Relaxed structures: NbBiCl

Sheets with different numbers of (0001) layers were taken from layered NbBiCl, stacked as in the bulk. Indices refer to the conventional cell of the ordered crystal (P3m1). Each sheet stands free in vacuum, and its atoms and in-plane lattice relaxed.

NbBiCl (P3m1), relaxed in rev-vdW-DF2 (VASP):
{"group": "P3m1", "cell": {"a": 3.254, "c": 7.655}, "sites": [["Bi", "1a", 0, 0, 0.7148], ["Cl", "1c", "2/3", "1/3", 0.2529], ["Nb", "1b", "1/3", "2/3", 0.0324]]}

A sheet of NbBiCl (P3m1), 1 layer, relaxed in rev-vdW-DF2 (VASP):
3
Lattice="3.2519 0 0 -1.626 2.8163 0 0 0 17.1186" pbc="T T F"
Bi 1.626 0.939 6.5
Nb 0 0 8.93
Cl 0 1.878 10.619

A sheet of NbBiCl (P3m1), 2 layers, relaxed in rev-vdW-DF2 (VASP):
6
Lattice="3.2525 0 0 -1.6262 2.8167 0 0 0 24.7792" pbc="T T F"
Bi 1.626 0.939 6.485
Nb 0 0 8.913
Cl 0 1.878 10.604
Bi 1.626 0.939 14.174
Nb 0 0 16.608
Cl 0 1.878 18.296

A sheet of NbBiCl (P3m1), 3 layers, relaxed in rev-vdW-DF2 (VASP):
9
Lattice="3.2528 0 0 -1.6264 2.817 0 0 0 32.4398" pbc="T T F"
Bi 1.626 0.939 6.471
Nb 0 0 8.899
Cl 0 1.878 10.589
Bi 1.626 0.939 14.159
Nb 0 0 16.592
Cl 0 1.878 18.281
Bi 1.626 0.939 21.849
Nb 0 0 24.283
Cl 0 1.878 25.971

A sheet of NbBiCl (P3m1), 4 layers, relaxed in rev-vdW-DF2 (VASP):
12
Lattice="3.253 0 0 -1.6265 2.8172 0 0 0 40.1005" pbc="T T F"
Bi 1.627 0.939 6.459
Nb 0 0 8.887
Cl 0 1.878 10.578
Bi 1.627 0.939 14.145
Nb 0 0 16.579
Cl 0 1.878 18.268
Bi 1.627 0.939 21.838
Nb 0 0 24.268
Cl 0 1.878 25.958
Bi 1.627 0.939 29.518
Nb 0 0 31.952
Cl 0 1.878 33.639
